Relaxed structures: SnSi4CGe4

One point defect at a time was put into SnSi4CGe4: Si-on-C antisite; Si vacancy (next to 4 Ge); Sn interstitial. The perfect cell has 50 atoms. Its lattice was held, and the atoms relaxed.

SnSi4CGe4 (I-4m2), relaxed in PBEsol:
{"group": "I-4m2", "cell": {"a": 3.799, "c": 27.451}, "sites": [["C", "2d", 0, 0.5, 0.75], ["Ge", "4f", 0, 0.5, 0.1654], ["Ge", "4f", 0, 0.5, 0.563], ["Si", "4e", 0, 0, 0.2169], ["Si", "4e", 0, 0, 0.386], ["Sn", "2a", 0, 0, 0]]}

A neutral Si-on-C antisite in SnSi4CGe4 (I-4m2), 50-atom cell, relaxed in PBEsol:
{"group": "I-4", "cell": {"a": 8.496, "c": 27.451}, "sites": [["C", "8g", 0.0838, 0.792, 0.7503], ["Ge", "4f", 0, 0.5, 0.0616], ["Ge", "4f", 0, 0.5, 0.6633], ["Ge", "8g", 0.0996, 0.8056, 0.3355], ["Ge", "8g", 0.1033, 0.8028, 0.1642], ["Ge", "8g", 0.1041, 0.799, 0.5622], ["Ge", "8g", 0.1073, 0.8033, 0.9373], ["Si", "2c", 0, 0.5, 0.25], ["Si", "4e", 0, 0, 0.2163], ["Si", "4e", 0, 0, 0.3887], ["Si", "8g", 0.0946, 0.2975, 0.8882], ["Si", "8g", 0.0978, 0.3059, 0.1147], ["Si", "8g", 0.1045, 0.3057, 0.716], ["Si", "8g", 0.1184, 0.2629, 0.2866], ["Sn", "2a", 0, 0, 0], ["Sn", "8g", 0.0999, 0.2994, 0.5008]]}

A neutral Si-on-C antisite in SnSi4CGe4 (I-4m2), 50-atom cell, relaxed in r2SCAN:
{"group": "I-4", "cell": {"a": 8.532, "c": 27.429}, "sites": [["C", "8g", 0.088, 0.7931, 0.7497], ["Ge", "4f", 0, 0.5, 0.0616], ["Ge", "4f", 0, 0.5, 0.6626], ["Ge", "8g", 0.0994, 0.8063, 0.3371], ["Ge", "8g", 0.103, 0.7983, 0.5612], ["Ge", "8g", 0.1036, 0.8038, 0.1627], ["Ge", "8g", 0.1062, 0.8022, 0.9382], ["Si", "2c", 0, 0.5, 0.25], ["Si", "4e", 0, 0, 0.2148], ["Si", "4e", 0, 0, 0.3901], ["Si", "8g", 0.0947, 0.2986, 0.8892], ["Si", "8g", 0.0986, 0.3044, 0.1135], ["Si", "8g", 0.102, 0.3033, 0.7147], ["Si", "8g", 0.1173, 0.2657, 0.2886], ["Sn", "2a", 0, 0, 0], ["Sn", "8g", 0.1, 0.3, 0.5003]]}

A neutral Si vacancy (next to 4 Ge) in SnSi4CGe4 (I-4m2), 50-atom cell, relaxed in PBEsol:
49
Lattice="-3.7995 -7.5989 0 7.5989 -3.7995 0 1.8997 -5.6992 13.7254" pbc="T T T"
Sn 3.791 -7.624 0.013
Sn 4.262 -3.844 0.116
Sn 7.125 -3.833 0.118
Ge 1.819 -7.911 1.705
Ge -2.14 -7.572 1.7
Ge 5.763 -7.337 1.715
Ge 2.129 -3.891 1.698
Ge 1.891 -10.105 3.01
Si 5.699 -5.257 3.046
Si -1.91 -9.531 3.099
Si 5.668 -9.381 3.058
Si 1.927 -5.881 3.056
Ge -0.002 -5.734 4.44
Ge 0.017 -9.547 4.487
Ge 3.774 -9.535 4.48
Ge 3.831 -5.732 4.468
Ge 7.553 -5.721 4.477
Si -0.124 -11.439 5.905
Si 3.915 -11.429 5.905
Si 0.043 -7.628 5.887
Si 3.793 -7.632 5.898
Si 7.545 -7.64 5.886
C 1.895 -11.433 6.821
C 5.759 -11.445 6.831
C 5.691 -7.663 6.813
C 1.896 -7.601 6.813
C 1.83 -3.834 6.831
Si 1.886 -9.584 7.731
Si 5.702 -5.683 7.733
Si -1.903 -9.537 7.757
Si 5.715 -9.537 7.766
Si 1.87 -5.732 7.769
Ge 3.778 -9.543 9.146
Ge 3.809 -5.725 9.148
Ge 3.794 -13.311 9.17
Ge -0.004 -9.56 9.169
Ge 7.592 -9.533 9.214
Si -0.001 -11.452 10.602
Si 3.785 -11.415 10.6
Si -0.007 -7.669 10.596
Si 3.796 -7.635 10.551
Si 7.596 -7.6 10.602
Ge 5.7 -15.283 12.016
Ge 1.892 -11.427 12.021
Ge 5.688 -11.376 12.004
Ge 5.673 -7.72 11.986
Ge 1.915 -7.543 11.979
Sn 1.737 -13.388 13.72
Sn 2.047 -9.467 13.724

A neutral Sn interstitial in SnSi4CGe4 (I-4m2), 50-atom cell, relaxed in PBEsol:
51
Lattice="-3.7995 -7.5989 0 7.5989 -3.7995 0 1.8997 -5.6992 13.7254" pbc="T T T"
Sn 3.501 -10.962 0.085
Sn -0.1 -7.606 0.139
Sn 0.266 -3.531 0.08
Sn 3.965 -7.781 0.43
Ge -2.1 -7.497 1.813
Sn 5.022 -3.59 1.824
Ge 1.835 -7.411 1.879
Ge 2.27 -3.614 1.938
Ge 6.038 -7.579 2.004
Si 5.795 -9.501 3.316
Si -1.923 -9.336 3.303
Si 1.88 -9.259 3.346
Si 5.702 -5.616 3.272
Si 1.957 -5.531 3.286
Ge 3.839 -9.439 4.63
Ge -0.025 -9.362 4.711
Ge 0.08 -5.673 4.702
Ge 3.836 -5.689 4.697
Ge 7.58 -5.635 4.679
Si -0.003 -11.326 6.034
Si 3.809 -11.327 6.045
Si 3.849 -7.581 6.079
Si 7.585 -7.555 6.062
Si 0.075 -7.53 6.147
C 1.924 -11.301 6.888
C 5.713 -7.607 6.929
C 5.699 -11.338 6.98
C 1.991 -7.555 6.984
C 1.882 -3.741 6.963
Si 5.693 -5.625 7.698
Si 1.983 -9.448 7.801
Si 5.686 -9.508 7.857
Si -1.889 -9.408 7.86
Si 1.901 -5.65 7.866
Ge 3.721 -13.206 9.142
Ge 0.103 -9.436 9.181
Ge 3.859 -5.629 9.152
Ge 3.817 -9.464 9.307
Ge 7.568 -9.539 9.271
Si 0.177 -11.357 10.55
Si 7.535 -7.538 10.491
Si 4.024 -7.47 10.564
Si 3.733 -11.396 10.702
Si 0.157 -7.619 10.729
Ge 5.707 -12.552 11.522
Ge 5.74 -15.064 11.699
Ge 2.169 -7.255 12.042
Ge 5.826 -7.587 12.082
Ge 1.877 -11.315 12.193
Sn 4.949 -9.926 12.831
Ge 7.185 -11.215 13.324

A neutral Sn interstitial in SnSi4CGe4 (I-4m2), 50-atom cell, relaxed in r2SCAN:
51
Lattice="-3.8155 -7.6311 0 7.6311 -3.8155 0 1.9078 -5.7233 13.7144" pbc="T T T"
Sn 3.552 -11.156 0.073
Sn -0.079 -7.652 0.126
Sn 0.316 -3.638 0.084
Sn 4.017 -7.691 0.405
Ge -2.075 -7.555 1.806
Ge 1.871 -7.465 1.848
Sn 5.094 -3.652 1.827
Ge 2.32 -3.653 1.948
Ge 6.071 -7.638 1.981
Si 5.807 -9.549 3.287
Si -1.914 -9.399 3.282
Si 1.888 -9.315 3.316
Si 5.731 -5.69 3.271
Si 1.96 -5.584 3.259
Ge 3.849 -9.473 4.607
Ge 7.631 -5.65 4.65
Ge -0.015 -9.396 4.688
Ge 0.068 -5.684 4.665
Ge 3.843 -5.719 4.669
Si 0.005 -11.379 5.988
Si 3.813 -11.372 6.007
Si 3.852 -7.609 6.046
Si 7.628 -7.574 6.021
Si 0.078 -7.549 6.094
C 1.938 -11.373 6.89
C 5.729 -7.61 6.934
C 1.898 -3.756 6.948
C 5.745 -11.365 6.989
C 1.972 -7.589 6.974
Si 1.974 -9.495 7.837
Si 5.715 -5.659 7.771
Si 5.729 -9.543 7.904
Si -1.889 -9.424 7.893
Si 1.912 -5.669 7.891
Ge 3.754 -13.268 9.168
Ge 0.099 -9.489 9.223
Ge 3.851 -5.626 9.19
Ge 3.831 -9.483 9.296
Ge 7.627 -9.546 9.309
Si 7.631 -7.551 10.547
Si 0.085 -11.399 10.618
Si 4.003 -7.487 10.564
Si 3.709 -11.417 10.683
Si 0.173 -7.645 10.728
Ge 5.699 -12.558 11.47
Ge 5.743 -15.071 11.876
Ge 5.839 -7.573 12.018
Ge 2.167 -7.396 12.05
Ge 1.856 -11.395 12.17
Sn 4.949 -9.882 12.722
Ge 7.106 -11.185 13.224
